Relaxed structures from a DFT study of As on Al's site in AlP (F-43m)

They can include metastable forms and reference structures, such as a clean host or a free molecule. Learned potentials proposed many of the starting structures, and made any amorphous part.

A periodic cell (AlP), relaxed in r2SCAN:
{"group": "Imm2", "cell": {"a": 3.874, "b": 3.874, "c": 5.478}, "sites": [["Al", "2a", 0, 0, 0.0002], ["P", "2b", 0, 0.5, 0.2497]]}

A periodic cell (26 Al, 1 As and 27 P atoms, charge +2), relaxed in r2SCAN:
54
Lattice="-8.2175 0 8.2175 0 8.2175 8.2175 -8.2175 8.2175 0" pbc="T T T"
Al -2.772 2.772 0.048
Al -5.457 5.455 0.062
Al -5.469 2.731 2.747
Al -2.743 5.459 2.747
Al -2.756 0.047 2.759
Al -0.05 2.769 2.771
Al -8.153 5.454 2.763
Al -5.446 8.152 2.773
P -4.106 4.099 4.111
P -6.844 6.847 4.132
P -9.579 9.582 4.123
Al -8.166 2.772 5.445
Al -2.773 8.156 5.443
Al -5.459 0.048 5.46
Al -10.951 5.498 5.484
Al -5.469 5.46 5.476
Al -0.06 5.455 5.458
Al -8.215 8.215 5.497
Al -10.96 10.949 5.476
Al -5.494 10.953 5.492
P -9.586 6.852 6.85
P -4.125 6.85 6.847
P -9.586 12.306 6.85
P -6.853 4.122 6.854
P -12.314 9.582 6.857
P -6.848 9.587 6.85
As -8.221 0.027 8.215
Al -5.448 2.768 8.171
Al -8.217 5.495 8.218
Al -2.758 5.456 8.16
Al -10.939 8.215 8.22
Al -5.494 8.215 8.217
Al -8.216 10.938 8.219
P -9.581 4.121 9.581
P -12.306 6.848 9.591
P -6.849 6.852 9.585
P -15.052 9.591 9.603
P -9.585 9.587 9.586
P -4.119 9.582 9.579
P -12.318 12.341 9.601
P -6.846 12.303 9.589
P -9.57 15.069 9.578
Al -8.218 8.215 10.939
Al -10.944 10.952 10.941
Al -5.483 5.496 10.951
P -9.589 6.85 12.307
P -12.329 9.614 12.324
P -6.855 9.582 12.314
P -15.051 12.341 12.334
P -9.604 12.342 12.316
P -12.326 15.066 12.326
P -9.604 9.598 15.046
P -12.337 12.343 15.048
P -15.077 15.07 15.079

A periodic cell (26 Al, 1 As and 27 P atoms), relaxed in r2SCAN:
54
Lattice="-8.2175 0 8.2175 0 8.2175 8.2175 -8.2175 8.2175 0" pbc="T T T"
Al -2.712 2.726 0.044
Al -5.491 2.792 2.728
Al -0.017 2.753 2.747
Al -5.472 8.212 2.745
Al -2.795 0.033 2.8
Al -8.249 5.481 2.773
P -4.106 4.14 4.111
P -6.861 6.866 4.111
P -9.598 9.616 4.125
Al -5.417 0.034 5.425
Al -8.173 2.727 5.506
Al -2.722 2.787 5.494
Al -10.946 5.468 5.488
Al -5.477 5.503 5.478
Al -8.224 8.239 5.485
Al -2.713 8.191 5.505
Al -5.463 10.948 5.489
P -9.586 6.859 6.848
P -12.307 9.618 6.838
P -6.839 4.138 6.854
P -4.112 6.858 6.868
P -6.851 9.604 6.859
P -9.573 12.387 6.862
Al -5.468 2.754 8.199
Al -13.659 5.48 8.186
Al -8.211 5.5 8.223
Al -10.948 8.238 8.211
Al -5.479 8.235 8.232
Al -8.216 10.987 8.22
Al -10.987 13.694 8.253
As -8.172 16.329 8.263
P -9.58 4.137 9.596
P -12.322 6.866 9.575
P -6.837 6.857 9.598
P -9.576 9.604 9.585
P -4.125 9.614 9.608
P -15.043 9.655 9.605
P -12.334 12.303 9.605
P -6.859 12.39 9.575
P -9.747 15.033 9.733
Al -10.955 5.503 10.959
Al -8.203 8.235 10.956
Al -10.947 10.949 10.972
Al -13.69 13.691 10.964
P -9.566 6.859 12.325
P -12.305 9.57 12.348
P -6.828 9.613 12.312
P -15.049 12.303 12.32
P -12.319 15.044 12.335
P -9.573 12.293 12.365
Al -16.399 13.695 13.668
P -14.916 15.034 14.91
P -9.549 9.584 15.106
P -12.287 12.293 15.078

A periodic cell (26 Al, 1 As and 27 P atoms, charge -2), relaxed in r2SCAN:
54
Lattice="-8.2175 0 8.2175 0 8.2175 8.2175 -8.2175 8.2175 0" pbc="T T T"
Al -2.688 2.716 0.034
Al -5.484 2.803 2.733
Al -8.26 5.496 2.786
Al -10.98 8.265 2.822
P -4.099 4.153 4.118
P -6.853 6.877 4.1
P -9.57 9.642 4.125
Al -8.182 2.711 5.535
Al -10.935 5.47 5.5
Al -5.493 5.51 5.487
Al -8.214 8.245 5.48
Al -2.729 8.193 5.492
Al -13.612 8.263 5.459
Al -10.928 10.994 5.504
P -6.828 4.125 6.862
P -9.569 6.868 6.862
P -4.133 6.861 6.863
P -12.304 9.642 6.863
P -6.839 9.61 6.87
P -9.572 12.362 6.863
As -0.419 7.607 7.81
Al -13.647 5.5 8.174
Al -8.199 5.485 8.234
Al -2.729 5.519 8.223
Al -10.952 8.244 8.217
Al -5.469 8.232 8.24
Al -8.214 10.99 8.224
Al -13.739 10.933 8.304
P -15.151 9.556 9.492
P -9.571 4.125 9.606
P -12.33 6.878 9.584
P -6.822 6.854 9.615
P -9.567 9.609 9.598
P -4.113 9.619 9.622
P -12.324 12.321 9.581
P -6.855 12.408 9.577
P -9.815 14.977 9.807
Al -10.945 5.511 10.944
Al -13.76 8.296 10.89
Al -16.346 10.932 10.909
Al -8.194 8.234 10.968
Al -10.967 10.965 10.973
Al -13.663 13.675 10.99
P -9.573 6.865 12.304
P -12.33 9.569 12.323
P -6.81 9.619 12.324
P -15.071 12.32 12.331
P -9.566 12.286 12.378
P -12.294 15.068 12.358
Al -8.211 5.521 13.708
Al -13.68 10.962 13.685
P -14.848 14.982 14.843
P -9.619 9.591 15.038
P -12.278 12.288 15.085

A periodic cell (26 Al, 1 As and 27 P atoms, charge -1, atomic moments summing to 0.4 μB), relaxed in r2SCAN:
54
Lattice="-8.2175 0 8.2175 0 8.2175 8.2175 -8.2175 8.2175 0" pbc="T T T"
As -7.89 7.827 0.321
Al -5.508 2.801 2.711
Al -2.813 0.043 2.768
P -4.123 4.159 4.095
P -6.868 6.882 4.101
P -9.614 9.627 4.107
Al -5.446 0.045 5.406
Al -2.74 2.799 5.476
Al -5.494 5.52 5.473
Al -8.234 8.249 5.469
P -6.853 4.14 6.837
P -9.599 6.872 6.835
P -12.325 9.629 6.822
P -6.862 9.62 6.843
P -9.589 12.398 6.847
P -4.119 6.877 6.853
Al -5.488 2.766 8.198
Al -13.672 5.496 8.178
Al -8.224 5.499 8.212
Al -2.785 5.497 8.245
Al -10.964 8.248 8.201
Al -5.486 8.248 8.22
Al -8.226 11.001 8.209
P -9.598 4.14 9.583
P -12.331 6.881 9.568
P -6.853 6.87 9.585
P -9.591 9.619 9.573
P -4.133 9.638 9.584
P -14.995 9.685 9.65
P -12.344 12.316 9.589
P -6.871 12.4 9.562
P -9.783 15.005 9.755
Al -8.236 2.762 10.943
Al -10.961 5.519 10.944
Al -5.487 5.481 10.95
Al -13.68 8.237 10.971
Al -8.215 8.248 10.952
Al -10.958 10.969 10.975
Al -8.258 13.714 10.976
P -9.581 6.876 12.319
P -6.85 9.638 12.304
P -15.066 12.313 12.309
P -12.34 15.066 12.312
P -12.291 9.582 12.36
P -9.579 12.305 12.363
Al -8.19 5.496 13.653
Al -13.677 10.967 13.694
Al -10.966 13.692 13.687
Al -10.892 8.25 13.762
Al -8.242 10.921 13.754
P -14.892 15.005 14.872
P -12.289 12.303 15.074
P -9.486 9.526 15.17
Al -10.9 10.921 16.412

A periodic cell (26 Al, 1 As and 27 P atoms, charge +1, atomic moments summing to 0.5 μB), relaxed in r2SCAN:
54
Lattice="-8.2175 0 8.2175 0 8.2175 8.2175 -8.2175 8.2175 0" pbc="T T T"
Al -2.754 2.755 0.04
Al -5.455 5.462 0.02
Al -5.478 2.749 2.739
Al -2.742 5.474 2.742
Al -2.774 0.028 2.773
Al -0.037 2.759 2.758
Al -8.197 5.462 2.762
Al -5.465 8.18 2.752
P -4.108 4.113 4.109
P -6.852 6.852 4.119
P -9.589 9.59 4.12
Al -5.444 0.029 5.443
Al -2.738 2.747 5.48
Al -8.176 2.755 5.463
Al -10.951 5.481 5.484
Al -5.475 5.475 5.476
Al -0.02 5.461 5.455
Al -8.219 8.221 5.488
Al -2.75 8.176 5.468
Al -5.484 10.947 5.486
P -9.588 6.853 6.847
P -12.316 9.59 6.847
P -6.851 4.125 6.852
P -4.12 6.851 6.853
P -6.851 9.59 6.851
P -9.584 12.332 6.851
Al -5.459 2.76 8.182
Al -8.217 5.495 8.218
Al -2.763 5.46 8.198
Al -10.946 8.221 8.216
Al -5.489 8.22 8.22
Al -8.217 10.955 8.217
As -8.212 16.415 8.224
P -9.583 4.125 9.584
P -12.316 6.852 9.582
P -6.847 6.853 9.588
P -15.048 9.627 9.604
P -9.584 9.591 9.583
P -4.121 9.59 9.589
P -12.327 12.323 9.599
P -6.852 12.333 9.583
P -9.655 15.042 9.648
Al -8.216 8.22 10.946
Al -5.484 5.481 10.952
Al -10.949 10.947 10.952
P -9.582 6.851 12.314
P -12.324 9.589 12.329
P -6.846 9.59 12.313
P -15.055 12.323 12.326
P -9.594 12.321 12.33
P -12.326 15.048 12.326
P -15.004 15.043 14.999
P -9.596 9.613 15.057
P -12.322 12.321 15.057

A periodic cell (26 Al, 1 As and 27 P atoms, charge -1, atomic moments summing to 0.3 μB), relaxed in r2SCAN:
54
Lattice="-8.2175 0 8.2175 0 8.2175 8.2175 -8.2175 8.2175 0" pbc="T T T"
Al -5.487 2.791 2.734
Al -2.793 0.038 2.801
Al -8.249 5.489 2.778
P -4.103 4.155 4.114
P -6.855 6.877 4.104
P -9.592 9.627 4.119
Al -5.412 0.038 5.429
Al -8.204 2.734 5.524
Al -2.718 2.79 5.494
Al -10.948 5.464 5.487
Al -5.479 5.518 5.483
Al -8.223 8.242 5.478
P -6.836 4.138 6.85
P -12.308 9.629 6.842
P -9.583 6.864 6.85
P -4.102 6.87 6.864
P -6.852 9.607 6.863
P -9.572 12.395 6.863
Al -10.917 2.737 8.234
Al -5.493 2.749 8.221
Al -13.652 5.488 8.191
Al -8.21 5.49 8.226
Al -10.953 8.241 8.212
Al -5.469 8.241 8.234
Al -8.213 10.996 8.223
As -8.194 16.104 8.243
Al -2.77 5.488 8.256
P -9.584 4.137 9.6
P -12.324 6.875 9.583
P -6.835 6.863 9.6
P -15.086 9.627 9.555
P -9.571 9.606 9.585
P -4.116 9.627 9.606
P -12.337 12.303 9.593
P -6.853 12.395 9.582
P -9.783 14.994 9.78
Al -8.209 2.746 10.936
Al -13.714 8.242 10.934
Al -10.947 5.517 10.96
Al -8.2 8.239 10.968
Al -10.952 10.955 10.969
Al -13.687 13.683 10.965
P -9.569 6.872 12.34
P -12.312 9.573 12.34
P -6.83 9.625 12.325
P -15.058 12.301 12.317
P -12.318 15.051 12.335
P -9.575 12.294 12.357
Al -10.915 8.232 13.743
Al -13.681 10.955 13.702
Al -16.392 13.707 13.671
P -14.865 14.994 14.879
P -9.529 9.594 15.134
P -12.295 12.297 15.078

A periodic cell (26 Al, 1 As and 27 P atoms, charge -1, atomic moments summing to 0.4 μB), relaxed in r2SCAN:
54
Lattice="-8.2175 0 8.2175 0 8.2175 8.2175 -8.2175 8.2175 0" pbc="T T T"
Al -2.722 2.749 0.036
Al -5.472 2.792 2.746
Al -8.234 5.491 2.785
Al -10.981 8.26 2.827
P -4.09 4.15 4.126
P -6.848 6.868 4.125
P -9.575 9.63 4.143
Al -8.182 2.746 5.498
Al -10.934 5.466 5.498
Al -5.473 5.505 5.498
Al -8.213 8.237 5.494
Al -13.607 8.258 5.455
Al -10.923 11.01 5.512
P -6.831 4.124 6.864
P -9.573 6.857 6.861
P -4.108 6.872 6.872
P -12.29 9.629 6.86
P -6.835 9.61 6.867
P -9.558 12.384 6.878
As -0.417 7.72 7.806
Al -13.647 5.49 8.201
Al -8.202 5.486 8.233
Al -10.938 8.237 8.223
Al -5.467 8.239 8.243
Al -8.204 10.986 8.23
Al -13.743 10.905 8.26
Al -10.976 13.705 8.257
P -15.163 9.508 9.486
P -9.572 4.125 9.605
P -12.309 6.868 9.587
P -6.826 6.858 9.609
P -9.566 9.611 9.601
P -4.105 9.617 9.623
P -12.353 12.297 9.59
P -6.845 12.386 9.59
P -9.761 15.004 9.781
Al -13.759 8.247 10.892
Al -16.391 10.905 10.907
Al -10.935 5.507 10.963
Al -8.192 8.238 10.969
Al -10.968 10.957 10.969
Al -13.674 13.684 10.979
P -9.563 6.873 12.331
P -12.357 9.572 12.297
P -6.811 9.615 12.332
P -15.062 12.297 12.3
P -9.575 12.302 12.349
P -12.297 15.055 12.354
Al -10.973 8.223 13.681
Al -13.683 10.958 13.685
Al -16.394 13.705 13.679
P -14.867 15.001 14.895
P -9.651 9.662 15.006
P -12.302 12.304 15.076

A periodic cell (63 Al, 1 As and 64 P atoms, charge +2), relaxed in r2SCAN:
128
Lattice="-10.9567 0 10.9567 0 10.9567 10.9567 -10.9567 10.9567 0" pbc="T T T"
Al -5.48 5.479 0.015
Al -2.769 2.769 0.051
Al -8.19 8.19 0.057
Al -5.488 2.746 2.749
Al -2.762 0.052 2.763
Al -0.052 2.768 2.768
Al -8.206 5.464 2.75
Al -2.75 5.485 2.75
Al -10.899 8.189 2.768
Al -5.467 8.202 2.752
Al -8.184 10.899 2.773
P -4.108 4.105 4.11
P -6.846 6.841 4.111
P -9.585 9.587 4.129
P -12.322 12.323 4.125
Al -5.478 0.011 5.479
Al -8.208 2.746 5.468
Al -2.747 2.745 5.49
Al -10.941 5.479 5.477
Al -5.477 5.471 5.48
Al -0.015 5.479 5.48
Al -13.692 8.225 5.485
Al -8.204 8.202 5.49
Al -2.751 8.202 5.468
Al -5.478 10.938 5.478
Al -10.955 10.956 5.507
Al -8.221 13.696 5.491
P -6.847 4.105 6.849
P -4.109 6.842 6.848
P -9.586 6.851 6.853
P -12.327 9.585 6.854
P -6.851 9.586 6.853
P -15.061 12.324 6.853
P -9.583 12.329 6.854
P -12.324 15.06 6.853
Al -8.194 0.052 8.194
Al -5.467 2.745 8.21
Al -10.904 2.769 8.187
Al -13.695 5.493 8.218
Al -8.206 5.485 8.208
Al -2.748 5.464 8.209
Al -16.429 8.225 8.221
Al -10.953 8.221 8.223
Al -5.488 8.202 8.206
Al -0.056 8.19 8.19
Al -2.773 10.9 8.184
Al -13.69 10.959 8.224
Al -8.222 10.952 8.223
Al -10.959 13.689 8.224
Al -5.492 13.697 8.219
Al -8.223 16.429 8.222
P -9.59 4.125 9.59
P -12.329 6.854 9.585
P -6.852 6.851 9.588
P -15.061 9.585 9.587
P -9.588 9.588 9.588
P -4.127 9.588 9.587
P -17.79 12.323 9.592
P -12.325 12.325 9.59
P -6.852 12.33 9.583
P -15.061 15.06 9.59
P -9.584 15.061 9.585
P -12.325 17.788 9.589
Al -8.189 2.767 10.906
Al -5.477 5.479 10.944
Al -2.766 8.191 10.901
As -10.958 0.014 10.955
Al -10.957 5.506 10.957
Al -13.691 8.221 10.961
Al -8.222 8.221 10.953
Al -16.407 10.956 10.958
Al -10.956 10.955 10.957
Al -5.506 10.956 10.956
Al -13.69 13.689 10.955
Al -8.223 13.689 10.959
Al -10.956 16.407 10.957
P -12.324 4.125 12.324
P -15.061 6.851 12.327
P -9.585 6.854 12.329
P -17.786 9.587 12.328
P -12.326 9.588 12.326
P -6.853 9.586 12.327
P -20.542 12.32 12.329
P -15.061 12.329 12.331
P -9.588 12.325 12.325
P -4.124 12.324 12.322
P -17.811 15.061 12.334
P -12.328 15.061 12.329
P -6.852 15.06 12.325
P -15.056 17.815 12.331
P -9.588 17.787 12.326
P -12.312 20.55 12.315
Al -8.219 5.491 13.695
Al -10.961 8.222 13.691
Al -5.484 8.224 13.692
Al -13.691 10.952 13.691
Al -8.222 10.959 13.691
Al -16.424 13.696 13.693
Al -10.954 13.689 13.69
Al -13.691 16.429 13.691
P -12.327 6.851 15.061
P -15.061 9.586 15.062
P -9.586 9.586 15.06
P -17.81 12.338 15.061
P -12.331 12.329 15.06
P -6.852 12.325 15.061
P -20.537 15.061 15.06
P -15.067 15.074 15.065
P -9.588 15.059 15.061
P -17.804 17.811 15.066
P -12.331 17.815 15.056
P -15.055 20.543 15.056
Al -8.222 8.224 16.429
Al -10.958 10.957 16.407
Al -13.694 13.697 16.421
Al -16.436 16.442 16.434
P -12.327 9.588 17.786
P -15.061 12.339 17.808
P -9.591 12.324 17.789
P -17.805 15.074 17.803
P -12.335 15.063 17.809
P -20.54 17.815 17.814
P -15.068 17.812 17.803
P -17.815 20.543 17.815
P -12.33 12.324 20.539
P -15.061 15.062 20.535
P -17.814 17.815 20.539
P -20.556 20.55 20.557

A periodic cell (64 Al and 64 P atoms), relaxed in r2SCAN:
128
Lattice="-10.9567 0 10.9567 0 10.9567 10.9567 -10.9567 10.9567 0" pbc="T T T"
Al 0 0 0
Al -2.74 2.739 0
Al -5.478 5.479 0
Al -8.218 8.217 0
Al -2.739 0 2.739
Al -5.478 2.739 2.739
Al 0 2.738 2.74
Al -8.217 5.478 2.739
Al -2.739 5.478 2.739
Al -10.957 8.217 2.739
Al -5.478 8.217 2.74
Al -8.217 10.956 2.739
P -4.109 4.109 4.109
P -6.848 6.848 4.109
P -9.587 9.587 4.109
P -12.326 12.326 4.109
Al -5.478 0 5.478
Al -8.218 2.739 5.479
Al -2.739 2.738 5.478
Al -10.957 5.479 5.478
Al -5.478 5.477 5.478
Al 0 5.479 5.478
Al -13.696 8.217 5.479
Al -8.217 8.217 5.478
Al -2.74 8.217 5.479
Al -10.957 10.955 5.479
Al -5.478 10.957 5.478
Al -8.218 13.695 5.479
P -6.848 4.109 6.848
P -9.587 6.849 6.848
P -4.109 6.848 6.847
P -12.326 9.587 6.848
P -6.848 9.588 6.848
P -15.065 12.327 6.848
P -9.588 12.326 6.847
P -12.326 15.067 6.848
Al -8.217 0 8.218
Al -10.956 2.739 8.217
Al -5.478 2.738 8.218
Al -13.696 5.478 8.218
Al -8.217 5.478 8.218
Al -2.739 5.478 8.218
Al -16.435 8.217 8.217
Al -10.957 8.217 8.218
Al -5.478 8.217 8.217
Al 0 8.217 8.218
Al -13.696 10.956 8.218
Al -8.217 10.956 8.218
Al -2.739 10.956 8.218
Al -10.957 13.695 8.217
Al -5.478 13.695 8.218
Al -8.217 16.434 8.218
P -9.587 4.109 9.587
P -12.326 6.848 9.588
P -6.848 6.849 9.587
P -15.066 9.587 9.587
P -9.587 9.588 9.587
P -4.109 9.587 9.587
P -17.804 12.326 9.588
P -12.327 12.328 9.587
P -6.848 12.326 9.588
P -15.066 15.067 9.587
P -9.587 15.066 9.587
P -12.326 17.805 9.588
Al -8.217 2.739 10.957
Al -10.957 5.477 10.957
Al -5.478 5.479 10.957
Al -13.695 8.217 10.957
Al -8.218 8.217 10.957
Al -2.739 8.217 10.957
Al -16.435 10.955 10.957
Al -10.957 10.957 10.957
Al -5.478 10.955 10.957
Al -13.696 13.695 10.957
Al -8.217 13.695 10.957
Al -10.957 16.434 10.957
P -12.326 4.109 12.326
P -15.065 6.849 12.327
P -9.588 6.848 12.326
P -17.805 9.588 12.326
P -12.326 9.588 12.326
P -6.848 9.587 12.326
P -20.544 12.327 12.327
P -15.066 12.326 12.326
P -9.587 12.327 12.326
P -4.109 12.326 12.326
P -17.805 15.067 12.326
P -12.326 15.066 12.326
P -6.848 15.066 12.326
P -15.065 17.806 12.326
P -9.588 17.805 12.326
P -12.326 20.545 12.326
Al -8.217 5.478 13.696
Al -10.957 8.217 13.696
Al -5.478 8.217 13.696
Al -13.696 10.956 13.696
Al -8.217 10.956 13.696
Al -16.435 13.695 13.696
Al -10.957 13.695 13.696
Al -13.696 16.434 13.696
P -12.327 6.849 15.065
P -15.066 9.588 15.066
P -9.587 9.587 15.065
P -17.805 12.327 15.065
P -12.326 12.326 15.066
P -6.848 12.327 15.065
P -20.544 15.067 15.066
P -15.066 15.066 15.065
P -9.587 15.066 15.066
P -17.804 17.805 15.066
P -12.327 17.806 15.065
P -15.066 20.545 15.066
Al -8.217 8.217 16.435
Al -10.957 10.955 16.435
Al -13.695 13.695 16.435
Al -16.435 16.434 16.435
P -12.326 9.587 17.805
P -15.065 12.327 17.805
P -9.588 12.326 17.804
P -17.805 15.066 17.805
P -12.326 15.066 17.805
P -20.544 17.806 17.805
P -15.066 17.805 17.804
P -17.805 20.545 17.805
P -12.327 12.327 20.544
P -15.066 15.066 20.544
P -17.805 17.806 20.544
P -20.544 20.545 20.544

A periodic cell (63 Al, 1 As and 64 P atoms), relaxed in r2SCAN:
128
Lattice="-10.9567 0 10.9567 0 10.9567 10.9567 -10.9567 10.9567 0" pbc="T T T"
Al -2.749 2.744 0.025
Al -5.489 2.747 2.743
Al -8.225 5.494 2.732
Al -8.217 10.943 2.74
Al -0.019 2.755 2.756
P -4.114 4.122 4.106
P -6.854 6.86 4.103
P -9.601 9.591 4.107
P -12.34 12.332 4.114
Al -8.213 2.747 5.469
Al -2.749 2.75 5.481
Al -5.482 5.492 5.475
Al -8.228 8.221 5.475
Al -5.478 10.94 5.479
Al -10.968 10.961 5.481
Al -8.219 13.684 5.478
Al -10.954 16.426 5.476
P -6.851 4.122 6.843
P -9.593 6.849 6.845
P -4.112 6.86 6.845
P -12.331 9.587 6.848
P -15.071 12.334 6.843
P -12.335 15.074 6.847
P -6.857 9.585 6.851
P -9.595 12.327 6.851
Al -8.169 0.004 8.165
Al -10.932 2.743 8.209
Al -5.475 2.75 8.208
Al -8.217 5.49 8.214
Al -2.74 5.493 8.217
Al -10.962 8.216 8.218
Al -5.485 8.218 8.221
Al -2.737 10.931 8.22
Al -13.702 10.961 8.212
Al -8.225 10.958 8.22
Al -10.965 13.702 8.216
Al -5.473 13.681 8.222
Al -8.215 16.421 8.215
P -9.584 4.116 9.584
P -12.33 6.84 9.583
P -6.848 6.847 9.592
P -15.065 9.587 9.582
P -9.591 9.585 9.587
P -4.115 9.584 9.595
P -17.799 12.332 9.574
P -12.329 12.327 9.585
P -6.853 12.326 9.59
P -15.066 15.074 9.579
P -9.594 15.065 9.589
P -12.327 17.822 9.588
Al -8.2 2.756 10.938
Al -16.432 10.961 10.946
Al -13.698 13.702 10.949
Al -10.958 5.479 10.956
Al -13.695 8.216 10.951
Al -8.221 8.215 10.959
Al -2.773 8.195 10.97
Al -10.958 10.958 10.955
Al -5.486 10.957 10.963
Al -8.221 13.7 10.959
Al -16.438 16.426 10.96
Al -10.961 16.444 10.953
Al -5.476 16.425 10.956
As -10.947 21.872 10.967
P -12.33 4.116 12.33
P -15.068 6.849 12.321
P -9.586 6.84 12.328
P -17.806 9.591 12.312
P -12.326 9.585 12.323
P -6.851 9.584 12.329
P -15.063 12.328 12.319
P -9.588 12.327 12.326
P -4.121 12.328 12.337
P -17.799 15.059 12.326
P -12.325 15.065 12.321
P -6.854 15.072 12.329
P -15.083 17.783 12.336
P -9.595 17.823 12.318
P -20.499 12.406 12.37
P -12.468 20.464 12.452
Al -13.7 5.489 13.697
Al -16.439 8.221 13.686
Al -10.955 8.215 13.693
Al -13.693 10.958 13.69
Al -8.216 10.958 13.698
Al -2.793 10.96 13.744
Al -16.436 13.684 13.695
Al -10.955 13.7 13.693
Al -19.175 16.42 13.696
Al -13.699 16.422 13.699
Al -16.442 19.166 13.703
Al -10.976 19.157 13.72
P -12.322 6.846 15.066
P -15.063 9.585 15.057
P -9.585 9.584 15.064
P -17.805 12.312 15.065
P -12.324 12.326 15.062
P -6.847 12.329 15.067
P -15.062 15.046 15.067
P -20.545 15.059 15.071
P -9.584 15.072 15.06
P -17.803 17.784 15.068
P -12.335 17.785 15.081
P -15.09 20.531 15.09
Al -13.693 8.218 16.429
Al -10.951 10.957 16.428
Al -13.693 13.681 16.442
Al -16.433 16.412 16.438
Al -10.958 16.425 16.438
Al -19.168 19.166 16.429
Al -13.704 19.166 16.442
Al -16.435 21.908 16.435
P -12.319 9.584 17.799
P -15.061 12.308 17.81
P -9.577 12.328 17.793
P -17.804 15.045 17.809
P -12.321 15.053 17.806
P -20.535 17.783 17.789
P -15.063 17.784 17.807
P -17.781 20.531 17.781
Al -10.944 8.196 19.142
Al -13.694 16.415 19.177
Al -16.428 19.166 19.167
P -20.418 20.466 20.404
P -12.351 12.37 20.52
P -15.065 15.053 20.549
P -17.79 17.785 20.535
Al -19.15 19.157 21.895

A periodic cell (63 Al, 1 As and 64 P atoms, charge -1, atomic moments summing to 0.4 μB), relaxed in r2SCAN:
128
Lattice="-10.9567 0 10.9567 0 10.9567 10.9567 -10.9567 10.9567 0" pbc="T T T"
As -10.647 10.619 0.307
Al -5.484 2.748 2.739
Al -0.014 2.764 2.75
P -4.112 4.121 4.108
P -6.853 6.861 4.104
P -9.6 9.595 4.105
P -12.34 12.333 4.109
Al -8.218 2.748 5.473
Al -2.744 2.746 5.48
Al -5.481 5.492 5.476
Al -8.23 8.229 5.473
Al -10.965 10.961 5.475
Al -5.458 10.953 5.498
Al -8.209 13.684 5.481
Al -10.94 16.422 5.48
P -6.848 4.121 6.845
P -9.589 6.849 6.845
P -4.108 6.859 6.848
P -12.328 9.589 6.849
P -15.071 12.332 6.842
P -12.332 15.074 6.846
P -6.851 9.587 6.851
P -9.593 12.327 6.852
Al -5.475 2.747 8.212
Al -8.222 5.484 8.219
Al -2.734 5.492 8.222
Al -10.961 8.213 8.217
Al -5.48 8.222 8.226
Al -13.702 10.96 8.211
Al -8.218 10.959 8.221
Al -10.96 13.704 8.215
Al -8.206 16.426 8.222
P -9.588 4.11 9.575
P -12.326 6.838 9.587
P -6.843 6.841 9.597
P -15.063 9.589 9.585
P -9.587 9.583 9.59
P -4.111 9.591 9.585
P -17.802 12.334 9.573
P -12.327 12.329 9.586
P -6.846 12.325 9.594
P -15.066 15.075 9.582
P -9.591 15.066 9.592
P -12.325 17.826 9.588
Al -8.204 2.766 10.941
Al -16.436 10.96 10.948
Al -10.954 5.462 10.959
Al -13.695 8.212 10.953
Al -8.216 8.211 10.963
Al -2.783 8.202 10.967
Al -10.956 10.957 10.957
Al -5.469 10.955 10.967
Al -13.698 13.704 10.953
Al -8.215 13.701 10.96
Al -16.433 16.423 10.973
Al -10.958 16.448 10.956
P -12.337 4.11 12.326
P -15.068 6.849 12.325
P -9.585 6.835 12.329
P -17.806 9.595 12.314
P -12.324 9.584 12.327
P -6.846 9.585 12.33
P -15.06 12.327 12.321
P -9.585 12.326 12.329
P -4.118 12.343 12.33
P -17.792 15.059 12.331
P -12.322 15.066 12.323
P -6.851 15.077 12.329
P -15.079 17.778 12.337
P -9.597 17.826 12.317
P -20.447 12.454 12.418
P -12.513 20.439 12.475
Al -13.694 5.483 13.691
Al -16.439 8.228 13.684
Al -10.95 8.211 13.698
Al -19.166 10.961 13.702
Al -13.692 10.959 13.697
Al -8.211 10.956 13.703
Al -2.804 10.966 13.733
Al -16.431 13.684 13.704
Al -10.954 13.701 13.699
Al -19.172 16.415 13.698
Al -13.692 16.426 13.707
Al -8.23 16.454 13.684
Al -16.433 19.166 13.703
Al -10.983 19.169 13.71
P -12.316 6.84 15.071
P -15.062 9.587 15.063
P -9.584 9.585 15.069
P -17.782 12.312 15.087
P -12.319 12.326 15.068
P -6.841 12.328 15.072
P -15.056 15.048 15.073
P -20.54 15.058 15.078
P -9.584 15.077 15.063
P -17.801 17.788 15.069
P -12.325 17.776 15.095
P -15.086 20.533 15.093
Al -13.687 8.222 16.434
Al -10.947 10.956 16.446
Al -16.43 16.415 16.44
Al -19.167 19.166 16.438
Al -13.699 19.162 16.442
Al -16.432 21.897 16.438
Al -13.69 13.684 16.457
Al -10.964 16.414 16.455
P -12.328 9.591 17.803
P -15.043 12.303 17.828
P -9.584 12.344 17.796
P -17.798 15.048 17.814
P -12.311 15.04 17.824
P -20.533 17.78 17.793
P -15.06 17.784 17.81
P -17.778 20.532 17.785
Al -10.946 8.204 19.133
Al -8.178 10.968 19.11
Al -13.643 10.976 19.228
Al -10.978 13.647 19.22
Al -16.414 13.684 19.181
Al -13.692 16.406 19.178
Al -16.428 19.162 19.172
P -20.393 20.442 20.36
P -17.774 17.776 20.546
P -12.265 12.272 20.607
P -15.047 15.041 20.559
Al -13.651 13.648 21.893
Al -16.415 16.414 21.906
Al -19.159 19.169 21.888
